Relaxed structures: In3Ga3Se2STe3

In a sheet of In3Ga3Se2STe3, every In atom was replaced by Cu, Ag, Hg or Tl. Each began in the structure of In3Ga3Se2STe3, and the atoms and the in-plane lattice relaxed within its symmetry.

A sheet of Cu3Ga3Se2STe3, unstable to distortion according to a learned potential, relaxed in PBEsol:
12
Lattice="0 6.352 0 -5.501 -3.176 0 0 0 17.904" pbc="T T F"
Se -3.667 0 6.517
Se -1.834 3.176 6.517
S 0 0 6.596
Ga -3.715 -2.145 7.727
Ga -1.786 1.031 7.727
Ga 0 4.29 7.727
Cu -4.215 -2.433 10.05
Cu -1.286 0.743 10.05
Cu 0 4.867 10.05
Te -3.667 0 10.387
Te -1.834 3.176 10.387
Te 0 0 12.06

A sheet of Ag3Ga3Se2STe3, unstable to distortion according to a learned potential, relaxed in PBEsol:
12
Lattice="0 6.475 0 -5.6075 -3.2375 0 0 0 18.0499" pbc="T T F"
S 0 0 6.298
Se -3.738 0 6.551
Se -1.869 3.237 6.551
Ga -3.885 -2.243 7.582
Ga -1.723 0.995 7.582
Ga 0 4.485 7.582
Ag -4.239 -2.447 10.031
Ag -1.369 0.79 10.031
Ag 0 4.895 10.031
Te -3.738 0 11.052
Te -1.869 3.237 11.052
Te 0 0 12.28

A sheet of Hg3Ga3Se2STe3, unstable to distortion according to a learned potential, relaxed in PBEsol:
12
Lattice="0 6.2875 0 -5.4451 -3.1437 0 0 0 18.1137" pbc="T T F"
Se -3.63 0 6.219
Se -1.815 3.144 6.219
S 0 0 6.366
Ga -3.662 -2.114 7.436
Ga -1.783 1.03 7.436
Ga 0 4.228 7.436
Hg -3.632 -2.097 9.928
Hg -1.814 1.047 9.928
Hg 0 4.193 9.928
Te -3.63 0 12.027
Te 0 0 12.036
Te -1.815 3.144 12.027

A sheet of Tl3Ga3Se2STe3, relaxed in PBEsol:
12
Lattice="0 6.9383 0 -6.0088 -3.4692 0 0 0 18.2869" pbc="T T F"
Se -4.006 0 6.508
Se -2.003 3.469 6.508
S 0 0 6.614
Ga -4.061 -2.345 7.528
Ga -1.948 1.124 7.528
Ga 0 4.689 7.528
Tl -4.033 -2.328 10.141
Tl -1.976 1.141 10.141
Tl 0 4.656 10.141
Te -4.006 0 11.752
Te 0 0 11.826
Te -2.003 3.469 11.752

A sheet of Hg3Ga3Se2STe3, held on the lattice of In3Ga3Se2STe3, relaxed in PBEsol:
12
Lattice="0 6.891 0 -5.9678 -3.4455 0 0 0 18.1568" pbc="T T F"
Se -3.979 0 6.453
Se -1.989 3.445 6.453
S 0 0 6.569
Ga -4.03 -2.327 7.507
Ga -1.937 1.119 7.507
Ga 0 4.654 7.507
Hg -3.999 -2.309 10.015
Hg -1.968 1.136 10.015
Hg 0 4.618 10.015
Te -3.979 0 11.815
Te -1.989 3.445 11.815
Te 0 0 11.863
